Computed properties of VZrRuN3 (P-6)

This crystal was derived from TaNbRuN3 (P-6; itself made from TaN by substitution) by replacing Nb by Zr, then replacing Ta by V.

How was it computed?
Structure relaxed by PBEsol in the program VASP. Relaxed separately: the machine-learned potential PET-OMat-S.

Computing times, on virtual CPUs of a shared server
Method | k-points | One run
PBEsol (VASP) | 8×8×12 | 3 min on 1 CPU
r2SCAN (VASP) | 8×8×12 | 7.4 min on 1 CPU
PET-OMat-S | n/a | under 1 s on 1 CPU
One run is the wall time to compute the 6-atom cell from scratch, at fixed geometry with those k-points, plus any analysis of its bands, orbitals and charges, which differs between methods.

The density of states is a broadened average over interpolated bands, and can be 20% or more from the value at the Fermi level itself.

Where are the atoms?
The crystal is hexagonal, P-6 (No. 174), with a = 5.094 Å, c = 2.788 Å. Its sites are N 3j (0.0129, 0.4164, 0); Zr 1a (0, 0, 0); Ru 1f (2/3, 1/3, 1/2); V 1d (1/3, 2/3, 1/2).

What does the calculation predict?
Property | Method and value
Formation energy (eV/atom) | PBEsol gives −0.593, PET-OMat-S gives −0.411
Volume per atom (Å³) | PBEsol gives 10.44, PET-OMat-S gives 10.84
Bulk modulus (GPa) | PET-OMat-S gives 234
Density of states at E_F (states/eV per atom) | PBEsol gives 0.56

It has no band gap in PBEsol, and the states at the Fermi level are mainly Ru d and V d.

What is known of its stability?
At 0 K, PET-OMat-S finds no imaginary vibration in a supercell of 48 atoms.